Relaxed structures: CdIn2O4

Biaxial strain was applied to CdIn2O4 in the (110) plane. Positive strain is tensile. The atoms and the rest of the lattice relaxed, so that the only stress is the imposed one.

CdIn2O4 (Fd-3m), +0.75% biaxial strain in the (110) plane, relaxed in PBE (Quantum ESPRESSO):
{"group": "Imma", "cell": {"a": 6.531, "b": 6.631, "c": 9.377}, "sites": [["Cd", "4e", 0, 0.25, 0.3733], ["In", "4a", 0, 0, 0], ["In", "4d", 0.25, 0.25, 0.75], ["O", "8h", 0, 0.0262, 0.7643], ["O", "8i", 0.224, 0.25, 0.9861]]}

CdIn2O4 (Fd-3m), +1.5% biaxial strain in the (110) plane, relaxed in PBE (Quantum ESPRESSO):
{"group": "Imma", "cell": {"a": 6.487, "b": 6.68, "c": 9.447}, "sites": [["Cd", "4e", 0, 0.25, 0.372], ["In", "4a", 0, 0, 0], ["In", "4d", 0.25, 0.25, 0.75], ["O", "8h", 0, 0.0259, 0.7652], ["O", "8i", 0.2245, 0.25, 0.9855]]}

CdIn2O4 (Fd-3m), +2.25% biaxial strain in the (110) plane, relaxed in PBE (Quantum ESPRESSO):
{"group": "Imma", "cell": {"a": 6.446, "b": 6.729, "c": 9.517}, "sites": [["Cd", "4e", 0, 0.25, 0.3707], ["In", "4a", 0, 0, 0], ["In", "4d", 0.25, 0.25, 0.75], ["O", "8h", 0, 0.0257, 0.766], ["O", "8i", 0.225, 0.25, 0.985]]}

CdIn2O4 (Fd-3m), +2.25% biaxial strain in the (110) plane, other dimensions held, relaxed in PBE (Quantum ESPRESSO):
{"group": "Imma", "cell": {"a": 6.581, "b": 6.729, "c": 9.517}, "sites": [["Cd", "4e", 0, 0.25, 0.373], ["In", "4a", 0, 0, 0], ["In", "4d", 0.25, 0.25, 0.75], ["O", "8h", 0, 0.0272, 0.7651], ["O", "8i", 0.2232, 0.25, 0.9855]]}
